Relaxed structures: TiSn4S5Se5

One point defect at a time was put into a sheet of TiSn4S5Se5: Se vacancy (site 1 of 5); Se vacancy (site 4 of 5); S-on-Se antisite (site 5 of 5). The perfect cell has 30 atoms. Its lattice was held, and the atoms relaxed.

A sheet of TiSn4S5Se5, relaxed in HSE06:
30
Lattice="-16.1559 0.0007 0 0.8487 -7.3584 0 0 0 16.2754" pbc="T T F"
Se -0.371 -5.635 6.53
Se -3.92 -4.18 6.509
Se -0.796 -1.956 6.53
Se -4.345 -0.501 6.509
S -6.91 -6.389 6.702
S -7.334 -2.71 6.702
S -13.081 -7.101 6.774
S -10.134 -4.897 6.766
S -13.506 -3.422 6.774
S -10.558 -1.218 6.766
Ti -8.91 -6.622 7.948
Ti -9.334 -2.943 7.948
Sn -15.254 -7.352 8.147
Sn -2.587 -5.89 8.081
Sn -15.679 -3.672 8.147
Sn -3.011 -2.211 8.081
Sn -6.03 -4.423 8.174
Sn -6.454 -0.744 8.174
Sn -12.301 -5.147 8.25
Sn -12.725 -1.467 8.25
S -4.699 -6.134 9.543
S -5.124 -2.455 9.543
S -14.462 -5.396 9.613
Se -8.198 -4.673 9.603
S -14.887 -1.717 9.613
Se -8.622 -0.994 9.603
Se -10.902 -6.849 9.711
Se -1.726 -3.927 9.684
Se -11.327 -3.17 9.711
Se -2.15 -0.248 9.684

A sheet of TiSn4S5Se5, relaxed in r2SCAN+D3(BJ)-ATM:
30
Lattice="-16.1666 -0.0015 0 0.8483 -7.3545 0 0 0 16.2754" pbc="T T F"
Se -0.371 -5.632 6.521
Se -3.922 -4.178 6.499
Se -0.795 -1.955 6.521
Se -4.346 -0.501 6.499
S -6.91 -6.385 6.69
S -7.334 -2.708 6.69
S -13.095 -7.099 6.762
S -10.15 -4.898 6.757
S -13.519 -3.422 6.762
S -10.574 -1.221 6.757
Ti -8.915 -6.623 7.932
Ti -9.339 -2.946 7.932
Sn -2.588 -5.887 8.082
Sn -3.013 -2.21 8.082
Sn -15.266 -7.35 8.15
Sn -6.032 -4.421 8.177
Sn -15.69 -3.673 8.15
Sn -6.456 -0.744 8.177
Sn -12.314 -5.146 8.254
Sn -12.738 -1.469 8.254
S -4.699 -6.131 9.559
S -14.474 -5.395 9.63
Se -8.2 -4.671 9.606
S -5.124 -2.454 9.559
S -14.899 -1.718 9.63
Se -8.624 -0.993 9.606
Se -10.912 -6.847 9.719
Se -1.728 -3.925 9.698
Se -11.337 -3.17 9.719
Se -2.152 -0.248 9.698

A neutral Se vacancy (site 1 of 5) in a sheet of TiSn4S5Se5, 30-atom cell, relaxed in HSE06:
29
Lattice="-16.1559 0.0007 0 0.8487 -7.3584 0 0 0 16.2754" pbc="T T F"
S -7.06 -6.178 6.417
S -7.431 -2.95 6.413
S -10.269 -4.912 6.594
S -10.652 -1.229 6.551
Se -3.779 -4.171 6.697
S -13.225 -7.133 6.777
Se -0.538 -5.686 6.825
S -13.656 -3.424 6.751
Se -0.984 -1.941 6.825
Sn -6.476 -0.748 7.616
Ti -8.873 -6.639 7.704
Ti -9.299 -2.913 7.701
Sn -12.232 -5.146 8.139
Sn -6.014 -4.425 8.148
Sn -12.657 -1.452 8.152
Sn -15.209 -7.349 8.345
Sn -15.595 -3.659 8.312
Sn -2.539 -5.721 8.576
Sn -2.926 -2.365 8.577
Se -8.527 -0.985 9.256
Se -8.232 -4.677 9.422
S -4.714 -6.151 9.54
S -5.141 -2.444 9.536
Se -10.846 -6.843 9.591
Se -11.281 -3.164 9.579
S -14.361 -5.379 9.701
S -14.793 -1.711 9.713
Se -2.138 -0.245 9.957
Se -1.545 -3.906 10.127

A neutral Se vacancy (site 1 of 5) in a sheet of TiSn4S5Se5, 30-atom cell, relaxed in PBEsol (doubtful: it relaxed to a cell whose proportions differ from the given one's by over 8%):
29
Lattice="-16.0831 0.001 0 0.845 -7.3265 0 0 0 16.2754" pbc="T T F"
S -6.98 -6.172 6.441
S -7.352 -2.905 6.436
S -10.216 -4.891 6.533
S -10.615 -1.227 6.483
S -13.182 -7.107 6.737
Se -3.735 -4.148 6.718
S -13.619 -3.409 6.71
Se -0.524 -5.67 6.814
Se -0.97 -1.92 6.816
Ti -8.869 -6.615 7.635
Ti -9.29 -2.901 7.632
Sn -6.496 -0.75 7.759
Sn -12.19 -5.123 8.107
Sn -12.603 -1.447 8.126
Sn -5.993 -4.406 8.173
Sn -15.528 -3.642 8.324
Sn -15.128 -7.315 8.364
Sn -2.511 -5.706 8.584
Sn -2.902 -2.341 8.586
Se -8.597 -0.997 9.279
Se -8.256 -4.669 9.387
Se -11.182 -3.153 9.546
Se -10.754 -6.797 9.559
S -4.687 -6.152 9.58
S -5.123 -2.405 9.578
S -14.271 -5.347 9.729
S -14.694 -1.704 9.741
Se -2.107 -0.241 10.004
Se -1.532 -3.887 10.158

A neutral Se vacancy (site 1 of 5) in a sheet of TiSn4S5Se5, 30-atom cell, relaxed in r2SCAN:
29
Lattice="-16.2256 -0.0011 0 0.8515 -7.383 0 0 0 16.2754" pbc="T T F"
S -7.066 -6.223 6.433
S -7.444 -2.933 6.43
S -10.31 -4.929 6.594
S -10.7 -1.235 6.554
Se -3.793 -4.183 6.675
S -13.713 -3.437 6.74
S -13.277 -7.157 6.761
Se -0.528 -5.704 6.797
Se -0.974 -1.946 6.798
Ti -8.92 -6.663 7.704
Ti -9.346 -2.924 7.702
Sn -6.499 -0.75 7.689
Sn -12.289 -5.165 8.144
Sn -6.053 -4.441 8.135
Sn -12.719 -1.459 8.159
Sn -15.273 -7.374 8.33
Sn -15.664 -3.674 8.306
Sn -2.55 -5.744 8.549
Sn -2.94 -2.369 8.55
Se -8.574 -0.991 9.284
Se -8.267 -4.694 9.435
S -4.73 -6.169 9.546
S -5.159 -2.455 9.544
Se -10.9 -6.868 9.604
Se -11.337 -3.177 9.594
S -14.431 -5.402 9.709
S -14.864 -1.717 9.72
Se -2.159 -0.247 9.944
Se -1.567 -3.921 10.113

A neutral Se vacancy (site 1 of 5) in a sheet of TiSn4S5Se5, 30-atom cell, relaxed in r2SCAN+D3(BJ)-ATM:
29
Lattice="-16.1666 -0.0015 0 0.8483 -7.3545 0 0 0 16.2754" pbc="T T F"
S -7.036 -6.201 6.436
S -7.412 -2.918 6.433
S -10.269 -4.91 6.594
S -10.658 -1.23 6.556
Se -3.786 -4.169 6.673
S -13.663 -3.425 6.734
S -13.227 -7.129 6.754
Se -0.53 -5.684 6.789
Se -0.974 -1.937 6.79
Ti -8.885 -6.638 7.713
Ti -9.31 -2.912 7.711
Sn -6.458 -0.745 7.695
Sn -12.245 -5.145 8.143
Sn -6.037 -4.425 8.138
Sn -12.675 -1.454 8.157
Sn -15.219 -7.346 8.324
Sn -15.611 -3.661 8.299
Sn -2.545 -5.726 8.543
Sn -2.934 -2.358 8.544
Se -8.532 -0.986 9.291
Se -8.241 -4.677 9.446
Se -10.863 -6.843 9.607
S -4.717 -6.144 9.555
Se -11.298 -3.164 9.597
S -5.144 -2.447 9.553
S -14.378 -5.381 9.705
S -14.811 -1.711 9.716
Se -2.15 -0.246 9.941
Se -1.561 -3.906 10.106

A neutral Se vacancy (site 4 of 5) in a sheet of TiSn4S5Se5, 30-atom cell, relaxed in HSE06:
29
Lattice="-16.1559 0.0007 0 0.8487 -7.3584 0 0 0 16.2754" pbc="T T F"
Se -0.451 -5.737 6.344
Se -0.763 -2.074 6.342
S -12.861 -7.133 6.466
S -13.454 -3.464 6.636
Se -3.969 -3.775 6.721
Se -4.426 -0.411 6.663
S -10.053 -4.887 6.774
S -10.487 -1.231 6.799
S -6.893 -6.275 6.859
S -7.349 -2.632 6.882
Sn -15.865 -0.075 7.586
Sn -2.764 -5.689 7.886
Sn -15.693 -3.755 7.949
Ti -8.849 -6.72 8.057
Sn -12.245 -5.154 8.102
Ti -9.351 -3.043 8.068
Sn -12.695 -1.506 8.126
Sn -6.089 -4.313 8.395
Sn -6.47 -0.681 8.384
Sn -2.933 -2.032 8.59
S -14.471 -5.581 9.293
S -14.98 -1.703 9.359
Se -10.998 -6.874 9.643
S -4.687 -6.047 9.654
Se -1.514 -4.407 9.699
Se -11.438 -3.186 9.707
Se -8.688 -0.962 9.747
Se -8.305 -4.68 9.753
S -5.296 -2.41 9.838

A neutral Se vacancy (site 4 of 5) in a sheet of TiSn4S5Se5, 30-atom cell, relaxed in PBEsol (doubtful: it relaxed to a cell whose proportions differ from the given one's by over 8%):
29
Lattice="-16.0831 0.001 0 0.845 -7.3265 0 0 0 16.2754" pbc="T T F"
Se -0.474 -5.701 6.387
Se -0.819 -2.062 6.406
S -12.856 -7.099 6.45
S -13.442 -3.443 6.621
S -10.022 -4.901 6.676
Se -3.927 -3.732 6.746
S -10.463 -1.252 6.716
Se -4.394 -0.425 6.683
S -6.824 -6.225 6.816
S -7.296 -2.607 6.853
Sn -15.821 -0.064 7.663
Ti -8.787 -6.727 7.922
Sn -2.745 -5.664 7.94
Sn -15.629 -3.728 8.017
Ti -9.304 -3.076 7.962
Sn -12.188 -5.129 8.08
Sn -12.643 -1.491 8.107
Sn -6.057 -4.295 8.407
Sn -6.429 -0.69 8.419
Sn -2.903 -2.011 8.633
S -14.395 -5.547 9.366
S -14.897 -1.68 9.428
Se -10.875 -6.836 9.595
S -4.647 -6.024 9.704
Se -8.313 -4.675 9.695
Se -11.318 -3.155 9.672
Se -8.688 -0.968 9.686
Se -1.519 -4.348 9.777
S -5.263 -2.419 9.895

A neutral Se vacancy (site 4 of 5) in a sheet of TiSn4S5Se5, 30-atom cell, relaxed in r2SCAN:
29
Lattice="-16.2256 -0.0011 0 0.8515 -7.383 0 0 0 16.2754" pbc="T T F"
Se -0.458 -5.758 6.344
Se -0.763 -2.074 6.334
S -12.934 -7.158 6.462
S -13.523 -3.479 6.625
Se -4.446 -0.405 6.632
Se -3.978 -3.794 6.697
S -10.105 -4.917 6.772
S -10.538 -1.245 6.802
S -6.931 -6.291 6.859
S -7.388 -2.636 6.875
Sn -15.942 -0.076 7.606
Sn -2.774 -5.709 7.884
Sn -15.762 -3.766 7.956
Ti -8.882 -6.79 8.079
Sn -12.304 -5.172 8.102
Ti -9.388 -3.102 8.075
Sn -12.752 -1.51 8.123
Sn -6.108 -4.325 8.381
Sn -6.494 -0.68 8.366
Sn -2.946 -2.026 8.559
S -14.539 -5.597 9.316
S -15.043 -1.711 9.379
Se -11.05 -6.898 9.655
S -4.695 -6.071 9.654
Se -1.538 -4.385 9.701
Se -11.494 -3.197 9.713
Se -8.325 -4.681 9.771
S -5.303 -2.416 9.829
Se -8.704 -0.954 9.772

A neutral Se vacancy (site 4 of 5) in a sheet of TiSn4S5Se5, 30-atom cell, relaxed in r2SCAN+D3(BJ)-ATM:
29
Lattice="-16.1666 -0.0015 0 0.8483 -7.3545 0 0 0 16.2754" pbc="T T F"
Se -0.457 -5.733 6.343
Se -0.763 -2.067 6.332
S -12.89 -7.13 6.465
S -13.474 -3.465 6.626
Se -4.43 -0.406 6.619
Se -3.959 -3.776 6.694
S -10.069 -4.9 6.772
S -10.501 -1.241 6.803
S -6.905 -6.269 6.853
S -7.362 -2.629 6.87
Sn -15.892 -0.076 7.613
Sn -2.761 -5.691 7.88
Sn -15.706 -3.749 7.959
Ti -8.849 -6.763 8.083
Sn -12.261 -5.154 8.106
Ti -9.356 -3.09 8.08
Sn -12.707 -1.504 8.126
Sn -6.081 -4.31 8.374
Sn -6.469 -0.681 8.357
Sn -2.928 -2.008 8.555
S -14.491 -5.576 9.323
S -14.992 -1.704 9.385
Se -11.01 -6.872 9.661
S -4.674 -6.053 9.652
Se -1.539 -4.36 9.701
Se -11.454 -3.186 9.72
Se -8.291 -4.665 9.772
S -5.277 -2.407 9.825
Se -8.671 -0.954 9.774

A neutral S-on-Se antisite (site 5 of 5) in a sheet of TiSn4S5Se5, 30-atom cell, relaxed in HSE06:
30
Lattice="-16.1559 0.0007 0 0.8487 -7.3584 0 0 0 16.2754" pbc="T T F"
Se -0.375 -5.637 6.537
Se -3.925 -4.178 6.53
Se -0.798 -1.955 6.537
Se -4.347 -0.505 6.53
S -13.083 -7.101 6.75
S -6.906 -6.39 6.714
S -7.354 -2.713 6.739
S -10.115 -4.904 6.761
S -13.5 -3.421 6.753
S -10.542 -1.205 6.761
Ti -8.884 -6.612 7.968
Ti -9.396 -2.942 7.994
Sn -15.237 -7.349 8.142
Sn -2.591 -5.892 8.096
Sn -15.675 -3.673 8.142
Sn -3.009 -2.211 8.099
Sn -12.283 -5.139 8.215
Sn -6.043 -4.413 8.193
Sn -12.707 -1.472 8.216
Sn -6.465 -0.759 8.192
S -11.346 -3.174 9.538
S -4.714 -6.138 9.554
S -14.434 -5.382 9.599
Se -8.215 -4.677 9.63
S -5.124 -2.454 9.569
S -14.857 -1.724 9.599
Se -8.641 -0.997 9.63
Se -10.921 -6.852 9.699
Se -1.718 -3.928 9.694
Se -2.131 -0.244 9.693

A neutral S-on-Se antisite (site 5 of 5) in a sheet of TiSn4S5Se5, 30-atom cell, relaxed in PBEsol (doubtful: it relaxed to a cell whose proportions differ from the given one's by over 8%):
30
Lattice="-16.0831 0.001 0 0.845 -7.3265 0 0 0 16.2754" pbc="T T F"
Se -0.383 -5.612 6.562
Se -3.904 -4.157 6.559
Se -0.804 -1.949 6.564
Se -4.322 -0.504 6.558
S -13.059 -7.075 6.73
S -6.832 -6.356 6.656
S -10.092 -4.898 6.669
S -13.459 -3.408 6.744
S -7.304 -2.699 6.731
S -10.52 -1.191 6.667
Ti -8.807 -6.582 7.823
Ti -9.395 -2.936 7.855
Sn -2.58 -5.866 8.148
Sn -15.172 -7.317 8.187
Sn -12.231 -5.118 8.208
Sn -6.016 -4.39 8.232
Sn -15.611 -3.657 8.193
Sn -2.996 -2.201 8.157
Sn -12.653 -1.465 8.21
Sn -6.436 -0.758 8.23
S -11.223 -3.151 9.514
Se -10.795 -6.813 9.64
S -4.697 -6.112 9.618
Se -8.237 -4.664 9.563
S -5.099 -2.442 9.642
Se -8.662 -0.999 9.563
S -14.35 -5.356 9.654
S -14.772 -1.715 9.655
Se -1.707 -3.913 9.773
Se -2.115 -0.24 9.769

A neutral S-on-Se antisite (site 5 of 5) in a sheet of TiSn4S5Se5, 30-atom cell, relaxed in r2SCAN:
30
Lattice="-16.2256 -0.0011 0 0.8515 -7.383 0 0 0 16.2754" pbc="T T F"
Se -0.378 -5.656 6.532
Se -3.94 -4.192 6.527
Se -0.802 -1.962 6.533
Se -4.364 -0.507 6.527
S -13.147 -7.127 6.742
S -6.927 -6.411 6.702
S -10.169 -4.925 6.749
S -13.565 -3.435 6.743
S -7.379 -2.722 6.728
S -10.598 -1.21 6.749
Ti -8.918 -6.635 7.94
Ti -9.433 -2.953 7.963
Sn -15.305 -7.376 8.148
Sn -2.602 -5.912 8.103
Sn -15.744 -3.687 8.148
Sn -3.022 -2.219 8.105
Sn -12.343 -5.157 8.221
Sn -6.066 -4.429 8.2
Sn -12.768 -1.481 8.221
Sn -6.49 -0.761 8.2
S -11.393 -3.185 9.538
S -4.732 -6.158 9.572
S -14.499 -5.402 9.616
Se -8.249 -4.693 9.623
S -5.144 -2.462 9.586
S -14.923 -1.732 9.616
Se -8.677 -1.002 9.623
Se -10.968 -6.877 9.7
Se -1.726 -3.942 9.71
Se -2.141 -0.245 9.709

A neutral S-on-Se antisite (site 5 of 5) in a sheet of TiSn4S5Se5, 30-atom cell, relaxed in r2SCAN+D3(BJ)-ATM:
30
Lattice="-16.1666 -0.0015 0 0.8483 -7.3545 0 0 0 16.2754" pbc="T T F"
Se -0.372 -5.641 6.5
Se -3.932 -4.19 6.497
Se -0.794 -1.962 6.5
Se -4.348 -0.517 6.493
S -13.089 -7.105 6.719
S -6.93 -6.426 6.735
S -13.505 -3.426 6.721
S -10.124 -4.878 6.777
S -7.379 -2.749 6.755
S -10.548 -1.189 6.782
Ti -8.934 -6.452 8.025
Sn -15.247 -7.354 8.12
Sn -2.59 -5.9 8.07
Sn -15.683 -3.68 8.119
Ti -9.409 -2.772 8.1
Sn -3.009 -2.222 8.071
Sn -12.288 -5.155 8.196
Sn -6.043 -4.438 8.184
Sn -12.713 -1.488 8.2
Sn -6.462 -0.782 8.172
S -4.705 -6.148 9.554
S -14.445 -5.387 9.59
S -11.374 -3.195 9.56
S -5.119 -2.462 9.565
S -14.869 -1.732 9.592
Se -10.951 -6.871 9.722
Se -8.193 -4.698 9.696
Se -1.719 -3.936 9.68
Se -8.613 -1.011 9.699
Se -2.132 -0.254 9.678
